Tetragonal Sc2RhNi from first principles

Sc2RhNi was built from Sc2RhPd (P4/mmm) by replacing Pd by Ni.

Method
We optimised the atoms and lattice with plane-wave r2SCAN in our DFT code, keeping the symmetry. We then ran RPA@r2SCAN (VASP) on the result. For comparison we relaxed it with the hybrid HSE06 (our DFT code) and PBEsol (our DFT code).

Computing times, on virtual CPUs of a shared AMD EPYC server
Method | k-points | One run
r2SCAN (our DFT code) | 13×13×6 | 32 s on 1 CPU
PBEsol (our DFT code) | 13×13×6 | 19 s on 1 CPU
r2SCAN-L (VASP) | 13×13×6 | not given
r2SCAN+rVV10 (our DFT code) | 13×13×6 | 24 s on 1 CPU
HSE06 (our DFT code) | 11×11×5 | 26 s on 4 CPUs
RPA@r2SCAN (VASP) | n/a | not given
One run is the wall time to compute the 4-atom cell from scratch, at fixed geometry with those k-points, plus any analysis of its bands, orbitals and charges, which differs between methods. The RPA's time for a cell covers about twenty starts of its program, on the primitive cell and several k-meshes, which count as one run.

The properties listed below are for a state with no moment on Ni. The RPA's numerical error is about 5 meV per atom in a crystal with a clear gap and 15 in one without, or at times three times that, so it doesn't resolve smaller differences. Its formation energies count from magnetic elements whose own energies can be 0.1 to 0.2 eV per atom off. HSE06 tends to make a metal's bands too wide and its moments too large, so a GGA is often nearer to measurement. The density of states is a broadened average over interpolated bands, and can be 20% or more from the value at the Fermi level itself.

Structure
The crystal is tetragonal (P4/mmm). Its primitive cell in POSCAR format:
Sc2RhNi
1.0
3.1772 0 0
0 3.1772 0
0 0 6.3743
Sc Rh Ni
2 1 1
Direct
0 0 0.2546
0 0 0.7454
0.5 0.5 0
0.5 0.5 0.5

Stability
At 0 K, r2SCAN finds no imaginary vibration at the zone centre.

Properties
Property | r2SCAN | HSE06 | PBEsol | RPA@r2SCAN
Formation energy (eV/atom) | −0.780 | −0.883 | −0.743 | −0.750
Volume per atom (Å³) | 16.09 | 16.11 | 15.72 | n/a
Bulk modulus (GPa) | n/a | 131 | 134 | n/a
Density of states at E_F (states/eV per atom) | 0.49 | 0.39 | 0.50 | n/a
Shear modulus (GPa) | n/a | 53 | 52 | n/a
Debye temperature from elasticity (K) | n/a | 379 | 372 | n/a
Highest phonon at Γ (cm⁻¹) | 310 | 319 | 309 | n/a

It has no band gap in r2SCAN, and the states at the Fermi level are mainly Sc d and Ni d. It has none in HSE06 either.